Relaxed structures: NaOH

A uniaxial stress strained NaOH along [010]. Positive strain is tensile. The atoms and the rest of the lattice relaxed, so that the only stress is the imposed one.

NaOH (P21/m), relaxed in PBEsol (Quantum ESPRESSO):
{"group": "P2_1/m", "cell": {"a": 3.416, "b": 3.38, "c": 5.691, "beta": 106.95}, "sites": [["H", "2e", 0.0338, 0.75, 0.5768], ["Na", "2e", 0.3372, 0.75, 0.1824], ["O", "2e", 0.1363, 0.75, 0.7573]]}

NaOH (P21/m), relaxed in r2SCAN (VASP):
{"group": "P2_1/m", "cell": {"a": 3.368, "b": 3.374, "c": 5.605, "beta": 105.47}, "sites": [["H", "2e", 0.0223, 0.75, 0.5837], ["Na", "2e", 0.33, 0.75, 0.1818], ["O", "2e", 0.1543, 0.75, 0.7592]]}

NaOH (P21/m), -1.5% uniaxial strain along [010], relaxed in PBEsol (Quantum ESPRESSO):
{"group": "P2_1/m", "cell": {"a": 3.429, "b": 3.329, "c": 5.702, "beta": 106.99}, "sites": [["H", "2e", 0.0347, 0.75, 0.5768], ["Na", "2e", 0.3373, 0.75, 0.1823], ["O", "2e", 0.1357, 0.75, 0.7571]]}

NaOH (P21/m), -1.5% uniaxial strain along [010], relaxed in r2SCAN (VASP):
{"group": "P2_1/m", "cell": {"a": 3.39, "b": 3.314, "c": 5.718, "beta": 106.42}, "sites": [["H", "2e", 0.0378, 0.75, 0.5866], ["Na", "2e", 0.3333, 0.75, 0.177], ["O", "2e", 0.1411, 0.75, 0.7622]]}

NaOH (P21/m), +1.5% uniaxial strain along [010], relaxed in PBEsol (Quantum ESPRESSO):
{"group": "P2_1/m", "cell": {"a": 3.403, "b": 3.43, "c": 5.669, "beta": 106.64}, "sites": [["H", "2e", 0.0308, 0.75, 0.5769], ["Na", "2e", 0.3352, 0.75, 0.1826], ["O", "2e", 0.1408, 0.75, 0.7575]]}

NaOH (P21/m), +1.5% uniaxial strain along [010], relaxed in r2SCAN (VASP):
{"group": "P2_1/m", "cell": {"a": 3.365, "b": 3.414, "c": 5.67, "beta": 106.22}, "sites": [["H", "2e", 0.0333, 0.75, 0.5852], ["Na", "2e", 0.3333, 0.75, 0.1784], ["O", "2e", 0.1439, 0.75, 0.7616]]}

NaOH (P21/m), +3% uniaxial strain along [010], relaxed in PBEsol (Quantum ESPRESSO):
{"group": "P2_1/m", "cell": {"a": 3.394, "b": 3.481, "c": 5.653, "beta": 106.77}, "sites": [["H", "2e", 0.03, 0.75, 0.5762], ["Na", "2e", 0.3362, 0.75, 0.1829], ["O", "2e", 0.1394, 0.75, 0.7574]]}

NaOH (P21/m), +3% uniaxial strain along [010], other dimensions held, relaxed in PBEsol (Quantum ESPRESSO):
{"group": "P2_1/m", "cell": {"a": 3.416, "b": 3.481, "c": 5.7, "beta": 107.15}, "sites": [["H", "2e", 0.0329, 0.75, 0.5783], ["Na", "2e", 0.3372, 0.75, 0.182], ["O", "2e", 0.1373, 0.75, 0.7587]]}

NaOH (P21/m), +3% uniaxial strain along [010], other dimensions held, relaxed in r2SCAN (VASP):
{"group": "P2_1/m", "cell": {"a": 3.376, "b": 3.465, "c": 5.677, "beta": 106.13}, "sites": [["H", "2e", 0.0295, 0.75, 0.5868], ["Na", "2e", 0.332, 0.75, 0.1779], ["O", "2e", 0.1483, 0.75, 0.7624]]}
